Relaxed structures: BiSb3Se6

In BiSb3Se6, one Sb atom in 9 (site 1 of 3) was replaced by Mg or Si. All runs used one cell of 30 atoms, in which the atoms and the lattice relaxed.

BiSb3Se6 (Cm), relaxed in rev-vdW-DF2 (VASP):
{"group": "Cm", "cell": {"a": 7.082, "b": 4.09, "c": 19.177, "beta": 97.1}, "sites": [["Bi", "2a", 0.3, 0.5, 0.4005], ["Sb", "2a", 0.1991, 0.5, 0.097], ["Sb", "2a", 0.2007, 0, 0.6024], ["Sb", "2a", 0.3004, 0, 0.9008], ["Se", "2a", 0.0013, 0.5, 0.5041], ["Se", "2a", 0.1046, 0, 0.315], ["Se", "2a", 0.1062, 0.5, 0.8191], ["Se", "2a", 0.3933, 0, 0.1786], ["Se", "2a", 0.3948, 0.5, 0.6837], ["Se", "2a", 0.4997, 0.5, 0.9988]]}

Mg substituting for Sb (site 1 of 3) in BiSb3Se6 (Cm), 1 in 9, relaxed in rev-vdW-DF2 (VASP):
30
Lattice="-0.0098 -7.0434 0.0095 -6.085 3.5132 -0.019 1.9809 -1.1437 -18.965" pbc="T T T"
Sb -2.089 -3.481 -17.195
Sb -4.125 0.02 -17.204
Sb -0.043 0.025 -17.194
Se -2.085 1.204 -15.661
Se -4.116 -2.319 -15.612
Se -0.06 -2.319 -15.602
Se -0.017 -4.687 -13.017
Se -2.044 -1.172 -13.026
Se -4.066 2.347 -13.041
Bi -2.054 -3.516 -11.382
Bi -4.077 0.007 -11.392
Bi -0.015 0.008 -11.382
Se -4.09 -2.331 -9.405
Se -0.036 -2.336 -9.396
Se -2.042 1.179 -9.406
Sb -0.041 -4.677 -7.498
Sb -2.065 -1.157 -7.507
Sb -4.087 2.36 -7.536
Se -2.084 -3.511 -5.95
Se -4.096 0.03 -5.96
Se -0.03 0.017 -5.958
Se -4.052 -2.399 -3.341
Se 0.042 -2.335 -3.332
Se -2.053 1.185 -3.337
Sb -0.001 -4.701 -1.912
Sb -2.024 -1.178 -1.921
Mg -4.054 2.34 -1.842
Se -2.12 -3.577 -0.064
Se -4.057 0.095 -0.073
Se -5.992 3.46 -0.085

Si substituting for Sb (site 1 of 3) in BiSb3Se6 (Cm), 1 in 9, relaxed in rev-vdW-DF2 (VASP):
30
Lattice="-0.0077 -7.0255 0.0018 -6.0728 3.5061 -0.0036 2.0155 -1.1636 -19.0617" pbc="T T T"
Sb -2.039 -3.494 -17.284
Sb -4.074 -0.006 -17.285
Sb 0.001 -0.001 -17.285
Se -4.07 -2.34 -15.706
Se -0.016 -2.33 -15.705
Se -2.031 1.173 -15.694
Se -0.007 -4.684 -13.082
Se -2.028 -1.171 -13.084
Se -4.048 2.337 -13.079
Bi -2.03 -3.511 -11.434
Bi -4.055 -0.006 -11.436
Bi -0.005 0.003 -11.436
Se -4.058 -2.36 -9.446
Se 0.007 -2.331 -9.445
Se -2.044 1.18 -9.447
Sb -0.015 -4.68 -7.56
Sb -2.035 -1.167 -7.562
Sb -4.06 2.344 -7.546
Se -2.011 -3.492 -5.995
Se -4.062 -0.032 -5.997
Se -0.037 0.021 -5.99
Se -4.046 -2.591 -3.32
Se 0.213 -2.226 -3.318
Se -2.229 1.287 -3.32
Si -4.045 2.336 -1.984
Sb 0 -4.687 -1.848
Sb -2.021 -1.176 -1.85
Se -2.067 -3.535 -0.074
Se -4.053 0.038 -0.076
Se -6.03 3.482 -0.084
